Nd2Cu2Cd (Immm)

This crystal was modelled from La2Cu2Zn (Immm) by replacing Zn by Cd, then replacing La by Nd.

VASP relaxed the cell in PBEsol, with PBE PAW potentials (Cu, Cd, Nd), a 500 eV cutoff, Gaussian smearing of 0.1 eV. That geometry also served for r2SCAN (VASP) and SCAN+rVV10 (VASP). A copy was also relaxed with the machine-learned potential PET-OMat-S.

Computing times, on virtual CPUs of a shared Intel Xeon server
Method | k-points | One run
PBEsol (VASP) | 10×10×10 | 3.7 min on 16 CPUs
r2SCAN (VASP) | 10×10×10 | 16 min on 16 CPUs
SCAN+rVV10 (VASP) | 10×10×10 | 21 min on 16 CPUs
PET-OMat-S | n/a | under 1 s on 1 CPU
One run is the wall time to compute the 5-atom cell from scratch, at fixed geometry with those k-points, plus any analysis of its bands, orbitals and charges, which differs between methods.

PBEsol: Without U the 4f levels lie too near the Fermi level. r2SCAN: Without U the 4f levels lie too near the Fermi level. SCAN+rVV10: Without U the 4f levels lie too near the Fermi level. SCAN+rVV10 is the meta-GGA SCAN with nonlocal correlation for dispersion forces. The density of states is a broadened average over interpolated bands, and can be 20% or more from the value at the Fermi level itself. Bulk Nd2Cu2Cd was computed with parallel spins. At its relaxed geometry under PBEsol, one antiparallel start ends about 40 meV per magnetic atom higher, and no other order was tried.

The crystal is orthorhombic (Immm). Its primitive cell in POSCAR format:
Nd2Cu2Cd
1.0
-2.2215 2.8983 4.18
2.2215 -2.8983 4.18
2.2215 2.8983 -4.18
Cu Cd Nd
2 1 2
Direct
0.2888 0 0.2888
0.7112 0 0.7112
0 0.5 0.5
0.2937 0.2937 0
0.7063 0.7063 0

Property | Method and value
Formation energy (eV/atom) | PBEsol gives −0.192, PET-OMat-S gives −0.245
Spin moment per atom (μB) | PBEsol gives 1.49, r2SCAN gives 1.45, SCAN+rVV10 gives 1.45
Volume per atom (Å³) | PBEsol gives 21.53, PET-OMat-S gives 22.74
Bulk modulus (GPa) | PET-OMat-S gives 60
Density of states at E_F (states/eV per atom) | PBEsol gives 2.51, r2SCAN gives 1.45, SCAN+rVV10 gives 1.31

It has no band gap in PBEsol, and the states at the Fermi level are mainly Nd f.

At 0 K, PET-OMat-S finds no imaginary vibration in a supercell of 40 atoms.